Relaxed structures: Sr2RuGa6

In Sr2RuGa6, one Ga atom in 18 was replaced by Ge, Cd or Sn. All runs used one cell of 27 atoms, in which the atoms and the lattice relaxed.

Sr2RuGa6 (P-3), relaxed in r2SCAN:
{"group": "P-3", "cell": {"a": 6.02, "c": 5.836}, "sites": [["Ga", "6g", 0.1655, 0.3315, 0.6754], ["Ru", "1a", 0, 0, 0], ["Sr", "2d", "1/3", "2/3", 0.1596]]}

Sr2RuGa6 (P-3), relaxed in PBEsol:
{"group": "P-3", "cell": {"a": 5.958, "c": 5.781}, "sites": [["Ga", "6g", 0.1679, 0.3362, 0.6767], ["Ru", "1a", 0, 0, 0], ["Sr", "2d", "1/3", "2/3", 0.1608]]}

Sr2RuGa6 (P-3), relaxed in HSE06:
{"group": "P-3", "cell": {"a": 6.023, "c": 5.86}, "sites": [["Ga", "6g", 0.1652, 0.3309, 0.6769], ["Ru", "1a", 0, 0, 0], ["Sr", "2d", "1/3", "2/3", 0.1593]]}

Ge substituting for Ga in Sr2RuGa6 (P-3), 1 in 18, relaxed in r2SCAN:
27
Lattice="6.0199 0.011 5.818 -3.0191 5.2219 5.8371 -3.0301 -5.2191 5.8289" pbc="T T T"
Ga -1.496 -0.859 3.948
Ga 1.508 -0.872 3.938
Ga -0.012 1.703 3.929
Ru 0 0.008 5.835
Sr -0.006 3.49 6.732
Sr -3.033 -1.727 6.79
Sr 2.999 -1.736 6.765
Ga -1.553 -4.361 7.707
Ga -0.013 -1.74 7.719
Ga 4.554 0.842 7.691
Ga -1.484 0.876 7.717
Ga 1.486 0.864 7.739
Ga -3.01 3.519 7.726
Ga 2.969 -3.433 9.758
Ge -4.527 -0.877 9.758
Ga 1.485 -0.855 9.781
Ga -1.487 -0.839 9.761
Ga -0.023 1.75 9.778
Ga 1.442 4.354 9.757
Sr -0.029 -3.468 10.737
Sr -3.042 1.737 10.717
Sr 3.001 1.759 10.714
Ru -0.017 0.012 11.669
Ga -0.033 -1.705 13.562
Ga -1.528 0.873 13.556
Ga 1.457 0.884 13.561
Ru -0.021 -0.004 17.434

Ge substituting for Ga in Sr2RuGa6 (P-3), 1 in 18, relaxed in PBEsol:
27
Lattice="5.9633 0.0083 5.7596 -2.9861 5.1707 5.7715 -2.9954 -5.1702 5.7663" pbc="T T T"
Ga -1.505 -0.866 3.913
Ga 1.511 -0.875 3.904
Ga -0.01 1.721 3.893
Ru 0.003 0.009 5.77
Sr -2.998 -1.713 6.726
Sr 2.974 -1.723 6.702
Sr -0.002 3.455 6.675
Ga -1.508 -4.305 7.62
Ga -0.008 -1.742 7.627
Ga 4.483 0.849 7.607
Ga -1.496 0.88 7.627
Ga 1.499 0.867 7.644
Ga -2.979 3.45 7.636
Ga 2.952 -3.388 9.667
Ge -4.457 -0.879 9.662
Ga 1.497 -0.861 9.682
Ga -1.493 -0.85 9.663
Ga -0.016 1.748 9.678
Ga 1.425 4.299 9.663
Sr -0.021 -3.438 10.606
Sr -3.002 1.719 10.593
Sr 2.978 1.737 10.59
Ru -0.01 0.006 11.544
Ga -0.021 -1.722 13.408
Ga -1.524 0.873 13.405
Ga 1.478 0.885 13.406
Ru -0.004 -0.012 17.255

Ge substituting for Ga in Sr2RuGa6 (P-3), 1 in 18, relaxed in HSE06:
27
Lattice="6.0061 0.0152 5.8565 -3.0129 5.2151 5.8803 -3.0297 -5.2139 5.8705" pbc="T T T"
Ga -1.487 -0.85 3.984
Ga 1.497 -0.868 3.975
Ga -0.02 1.703 3.959
Ru -0.002 0.018 5.878
Sr -3.03 -1.726 6.827
Sr 2.991 -1.732 6.802
Sr -0.006 3.487 6.768
Ga 4.545 0.842 7.732
Ga -1.556 -4.36 7.757
Ga -0.016 -1.726 7.768
Ga -1.483 0.877 7.764
Ga 1.484 0.865 7.789
Ga -3.003 3.511 7.779
Ga 2.955 -3.445 9.83
Ge -4.523 -0.876 9.828
Ga -1.495 -0.831 9.833
Ga 1.451 4.361 9.831
Ga 1.476 -0.849 9.859
Ga -0.03 1.739 9.856
Sr -0.039 -3.46 10.819
Sr -3.043 1.734 10.805
Sr 2.991 1.764 10.798
Ru -0.024 0.008 11.752
Ga -1.53 0.873 13.643
Ga -0.035 -1.7 13.653
Ga 1.445 0.88 13.651
Ru -0.023 -0.008 17.56

Cd substituting for Ga in Sr2RuGa6 (P-3), 1 in 18, relaxed in r2SCAN:
27
Lattice="6.0676 -0.0031 5.8543 -3.0155 5.234 5.8328 -3.0224 -5.2521 5.8453" pbc="T T T"
Ga -1.496 -0.855 3.928
Ga 1.447 -0.857 3.935
Ga 0.013 1.677 3.965
Ru -0.024 -0.022 5.862
Sr -3.001 -1.76 6.716
Sr 3.016 -1.722 6.762
Sr 0.008 3.469 6.873
Ga -1.534 -4.385 7.726
Ga 1.485 0.849 7.744
Ga 4.531 0.906 7.739
Ga -3.047 3.523 7.698
Ga 0.012 -1.744 7.763
Ga -1.541 0.849 7.757
Ga 3.049 -3.539 9.787
Cd -4.337 -0.977 9.753
Ga -1.415 -0.854 9.84
Ga 1.517 -0.877 9.805
Ga -0.002 1.656 9.812
Ga 1.613 4.393 9.774
Sr 0.007 -3.533 10.722
Sr 3.032 1.732 10.754
Sr -3.008 1.767 10.776
Ru 2.974 -5.195 11.711
Ru 0.061 -0.022 11.755
Ga -0.008 -1.84 13.537
Ga -1.496 0.873 13.575
Ga 1.577 0.957 13.552

Cd substituting for Ga in Sr2RuGa6 (P-3), 1 in 18, relaxed in PBEsol:
27
Lattice="5.9988 -0.0125 5.8049 -2.9903 5.1753 5.7844 -2.9814 -5.1848 5.7974" pbc="T T T"
Ga -1.502 -0.868 3.91
Ga 1.481 -0.869 3.913
Ga 0.022 1.687 3.94
Ru -0.013 -0.026 5.809
Ru 5.921 0.044 5.83
Sr -2.97 -1.736 6.678
Sr 2.986 -1.712 6.727
Sr 0 3.432 6.793
Ga -3.01 3.456 7.635
Ga -1.482 -4.316 7.657
Ga 0.011 -1.756 7.687
Ga -1.528 0.854 7.682
Ga 1.495 0.859 7.668
Ga 4.453 0.897 7.686
Ga 3.021 -3.48 9.716
Cd -4.316 -0.952 9.671
Ga 1.522 -0.879 9.721
Ga 0.005 1.699 9.732
Ga 1.539 4.303 9.71
Ga -1.434 -0.865 9.752
Sr 0.02 -3.485 10.638
Sr -2.973 1.743 10.676
Sr 3.001 1.7 10.667
Ru 0.05 -0.014 11.631
Ga -0.012 -1.814 13.417
Ga 1.562 0.935 13.431
Ga -1.496 0.863 13.459

Cd substituting for Ga in Sr2RuGa6 (P-3), 1 in 18, relaxed in HSE06:
27
Lattice="6.0629 -0.0139 5.9143 -3.016 5.2244 5.8858 -3.0058 -5.2346 5.9002" pbc="T T T"
Ga -1.486 -0.855 3.965
Ga 1.446 -0.864 3.973
Ga 0.028 1.66 4.01
Ru -0.024 -0.03 5.917
Sr -2.993 -1.747 6.755
Sr 3.01 -1.722 6.827
Sr 0.003 3.454 6.917
Ga -1.538 -4.381 7.784
Ga 0.012 -1.732 7.842
Ga -1.522 0.837 7.842
Ga 1.47 0.841 7.82
Ga 4.557 0.881 7.807
Ga -3.045 3.545 7.754
Cd -4.316 -0.969 9.831
Ga 3.053 -3.523 9.882
Ga 1.512 -0.864 9.908
Ga 0.009 1.66 9.927
Ga 1.585 4.362 9.873
Ga -1.388 -0.853 9.96
Sr 0.025 -3.532 10.84
Sr 3.046 1.721 10.874
Sr -3.001 1.766 10.9
Ru 2.983 -5.185 11.795
Ru 0.074 -0.019 11.881
Ga -0.005 -1.835 13.656
Ga -1.487 0.86 13.708
Ga 1.583 0.96 13.672

Sn substituting for Ga in Sr2RuGa6 (P-3), 1 in 18, relaxed in r2SCAN:
27
Lattice="6.0622 0.0165 5.8701 -3.0051 5.2466 5.8581 -3.0402 -5.2745 5.8648" pbc="T T T"
Ga -1.493 -0.868 3.966
Ga 1.515 -0.878 3.958
Ga -0.021 1.621 3.976
Ru 0.005 -0.029 5.886
Ru 6.017 0.037 5.86
Sr -3.026 -1.767 6.783
Sr 3.008 -1.737 6.8
Sr 0.026 3.503 6.852
Ga -1.571 -4.402 7.769
Ga -0.009 -1.765 7.791
Ga -1.48 0.868 7.751
Ga 1.498 0.853 7.782
Ga 4.555 0.86 7.757
Ga -3.022 3.535 7.755
Ga 3.005 -3.492 9.833
Sn -4.4 -0.967 9.806
Ga 1.529 -0.889 9.834
Ga -1.414 -0.806 9.836
Ga -0.003 1.731 9.824
Ga 1.527 4.402 9.819
Sr -0.022 -3.513 10.786
Sr 3.005 1.731 10.791
Sr -3.005 1.785 10.815
Ru 0.034 0.012 11.733
Ga -0.025 -1.748 13.587
Ga -1.464 0.854 13.63
Ga 1.516 0.936 13.598

Sn substituting for Ga in Sr2RuGa6 (P-3), 1 in 18, relaxed in PBEsol:
27
Lattice="6.0129 0.0037 5.8037 -2.9881 5.1964 5.7883 -3.0025 -5.2139 5.7964" pbc="T T T"
Ga -1.501 -0.876 3.931
Ga 1.52 -0.877 3.917
Ga -0.004 1.64 3.938
Ru 0.011 -0.033 5.818
Ru 5.961 0.031 5.802
Sr -2.997 -1.741 6.724
Sr 2.989 -1.723 6.737
Sr 0.016 3.464 6.775
Ga -1.515 -4.336 7.664
Ga -0.002 -1.78 7.686
Ga -1.488 0.869 7.66
Ga 1.51 0.861 7.681
Ga 4.488 0.865 7.674
Ga -3.003 3.477 7.654
Ga 2.997 -3.432 9.73
Sn -4.377 -0.94 9.694
Ga 1.533 -0.89 9.726
Ga -1.417 -0.832 9.728
Ga 0.008 1.739 9.72
Ga 1.486 4.325 9.716
Sr -0.001 -3.484 10.65
Sr 2.989 1.7 10.655
Sr -2.97 1.767 10.665
Ru 0.036 0.008 11.599
Ga -0.024 -1.772 13.416
Ga 1.532 0.942 13.426
Ga -1.474 0.854 13.468

Sn substituting for Ga in Sr2RuGa6 (P-3), 1 in 18, relaxed in HSE06:
27
Lattice="6.0544 0.0081 5.9104 -3.007 5.2386 5.8968 -3.03 -5.2624 5.9061" pbc="T T T"
Ga -1.486 -0.867 4.005
Ga 1.509 -0.875 3.989
Ga -0.016 1.622 4.012
Ru 0.008 -0.027 5.927
Ru 6.011 0.027 5.899
Sr -3.025 -1.76 6.824
Sr 3.004 -1.738 6.838
Sr 0.017 3.495 6.878
Ga -1.56 -4.391 7.816
Ga -0.009 -1.763 7.837
Ga 4.56 0.844 7.809
Ga -1.464 0.859 7.803
Ga 1.501 0.853 7.829
Ga -3.023 3.534 7.801
Ga 3.006 -3.499 9.908
Sn -4.405 -0.956 9.869
Ga 1.522 -0.884 9.908
Ga -1.419 -0.816 9.911
Ga 0.002 1.725 9.899
Ga 1.522 4.388 9.892
Sr -0.013 -3.509 10.875
Sr 3.004 1.723 10.877
Sr -3 1.78 10.891
Ru 0.028 0.007 11.809
Ga -0.028 -1.738 13.675
Ga -1.464 0.848 13.717
Ga 1.496 0.923 13.684
